Relaxed structures: FeF3

One point defect at a time was put into FeF3: Fe vacancy; Kr interstitial. The perfect cell has 32 atoms. Its lattice was held, and the atoms relaxed.

A neutral Fe vacancy in FeF3 (R-3c), 32-atom cell, spin-polarized, not the ground state, relaxed in r2SCAN (VASP):
{"group": "R-3", "cell": {"a": 10.043, "c": 13.464}, "sites": [["F", "18f", 0.0004, 0.1893, 0.2492], ["F", "18f", 0.0025, 0.3118, 0.7482], ["F", "18f", 0.0234, 0.8564, 0.4167], ["F", "18f", 0.035, 0.1849, 0.9055], ["Fe", "3b", 0, 0, 0.5], ["Fe", "9d", 0, 0.5, 0.5], ["Fe", "9e", 0, 0.5, 0]]}

A neutral Fe vacancy in FeF3 (R-3c), 32-atom cell, spin-polarized, not the ground state, relaxed in PBEsol (GPAW):
{"group": "R-3", "cell": {"a": 10.199, "c": 13.516}, "sites": [["F", "18f", 0.0018, 0.1945, 0.2489], ["F", "18f", 0.0027, 0.3076, 0.747], ["F", "18f", 0.0276, 0.8608, 0.4168], ["F", "18f", 0.0381, 0.1845, 0.9052], ["Fe", "3b", 0, 0, 0.5], ["Fe", "9d", 0, 0.5, 0.5], ["Fe", "9e", 0, 0.5, 0]]}

A neutral Kr interstitial in FeF3 (R-3c), 32-atom cell, spin-polarized, not the ground state, relaxed in r2SCAN (VASP):
{"group": "R3", "cell": {"a": 10.043, "c": 13.464}, "sites": [["F", "9b", 0.0001, 0.8289, 0.2479], ["F", "9b", 0.0016, 0.69, 0.7475], ["F", "9b", 0.0143, 0.1527, 0.4141], ["F", "9b", 0.0281, 0.3608, 0.9166], ["F", "9b", 0.0293, 0.8503, 0.9168], ["F", "9b", 0.088, 0.4184, 0.4175], ["F", "9b", 0.1539, 0.0143, 0.0813], ["F", "9b", 0.1814, 0.1507, 0.5773], ["Fe", "3a", 0, 0, 0.505], ["Fe", "3a", 0, 0, 0.9913], ["Fe", "9b", 0.0156, 0.5094, 0.9988], ["Fe", "9b", 0.1742, 0.8254, 0.8315], ["Kr", "3a", 0, 0, 0.7454]]}

A neutral Kr interstitial in FeF3 (R-3c), 32-atom cell, spin-polarized, not the ground state, relaxed in PBEsol (GPAW):
{"group": "R3", "cell": {"a": 10.199, "c": 13.516}, "sites": [["F", "9b", 0.0001, 0.8269, 0.748], ["F", "9b", 0.0013, 0.6918, 0.2477], ["F", "9b", 0.0183, 0.1546, 0.9146], ["F", "9b", 0.0297, 0.3626, 0.4162], ["F", "9b", 0.0312, 0.8525, 0.417], ["F", "9b", 0.089, 0.4202, 0.9169], ["F", "9b", 0.1553, 0.0179, 0.581], ["F", "9b", 0.1806, 0.1483, 0.0775], ["Fe", "3a", 0, 0, 0.005], ["Fe", "3a", 0, 0, 0.4912], ["Fe", "9b", 0.0141, 0.5089, 0.4985], ["Fe", "9b", 0.1731, 0.8255, 0.3316], ["Kr", "3a", 0, 0, 0.246]]}
